Relaxed structures: BaSe

In BaSe, a fraction x of the Ba atoms was replaced by Ca. Every composition used one cell of 8 atoms with 4 of these sites, and the atoms and the lattice relaxed.

BaSe (Fm-3m), relaxed in PBEsol+D3(BJ) (SIESTA):
{"group": "Fm-3m", "cell": {"a": 6.491}, "sites": [["Ba", "4a", 0, 0, 0], ["Se", "4b", 0, 0, 0.5]]}

Ba3CaSe4 (Pm-3m), relaxed in PBEsol (VASP):
{"group": "Pm-3m", "cell": {"a": 6.423}, "sites": [["Ba", "3c", 0, 0.5, 0.5], ["Ca", "1a", 0, 0, 0], ["Se", "1b", 0.5, 0.5, 0.5], ["Se", "3d", 0, 0, 0.5]]}

Ba3CaSe4 (Pm-3m), relaxed in OFR2 (VASP):
{"group": "Pm-3m", "cell": {"a": 6.42}, "sites": [["Ba", "3c", 0, 0.5, 0.5], ["Ca", "1a", 0, 0, 0], ["Se", "1b", 0.5, 0.5, 0.5], ["Se", "3d", 0, 0, 0.5]]}

BaCaSe2 (P4/mmm), relaxed in r2SCAN (VASP):
{"group": "P4/mmm", "cell": {"a": 4.495, "c": 6.348}, "sites": [["Ba", "1a", 0, 0, 0], ["Ca", "1d", 0.5, 0.5, 0.5], ["Se", "1b", 0, 0, 0.5], ["Se", "1c", 0.5, 0.5, 0]]}

BaCaSe2 (P4/mmm), relaxed in PBEsol (VASP):
{"group": "P4/mmm", "cell": {"a": 4.438, "c": 6.268}, "sites": [["Ba", "1a", 0, 0, 0], ["Ca", "1d", 0.5, 0.5, 0.5], ["Se", "1b", 0, 0, 0.5], ["Se", "1c", 0.5, 0.5, 0]]}

BaCaSe2 (P4/mmm), relaxed in LDA (GPAW):
{"group": "P4/mmm", "cell": {"a": 4.399, "c": 6.213}, "sites": [["Ba", "1a", 0, 0, 0], ["Ca", "1d", 0.5, 0.5, 0.5], ["Se", "1b", 0, 0, 0.5], ["Se", "1c", 0.5, 0.5, 0]]}

BaCaSe2 (P4/mmm), relaxed in PBEsol+D3(BJ) (SIESTA):
{"group": "P4/mmm", "cell": {"a": 4.398, "c": 6.213}, "sites": [["Ba", "1a", 0, 0, 0], ["Ca", "1d", 0.5, 0.5, 0.5], ["Se", "1b", 0, 0, 0.5], ["Se", "1c", 0.5, 0.5, 0]]}

BaCa3Se4 (Pm-3m), relaxed in PBEsol (VASP):
{"group": "Pm-3m", "cell": {"a": 6.097}, "sites": [["Ba", "1b", 0.5, 0.5, 0.5], ["Ca", "3d", 0, 0, 0.5], ["Se", "1a", 0, 0, 0], ["Se", "3c", 0, 0.5, 0.5]]}

BaCa3Se4 (Pm-3m), relaxed in OFR2 (VASP):
{"group": "Pm-3m", "cell": {"a": 6.09}, "sites": [["Ba", "1b", 0.5, 0.5, 0.5], ["Ca", "3d", 0, 0, 0.5], ["Se", "1a", 0, 0, 0], ["Se", "3c", 0, 0.5, 0.5]]}

CaSe (Fm-3m), relaxed in OFR2 (VASP):
{"group": "Fm-3m", "cell": {"a": 5.87}, "sites": [["Ca", "4a", 0, 0, 0], ["Se", "4b", 0, 0, 0.5]]}
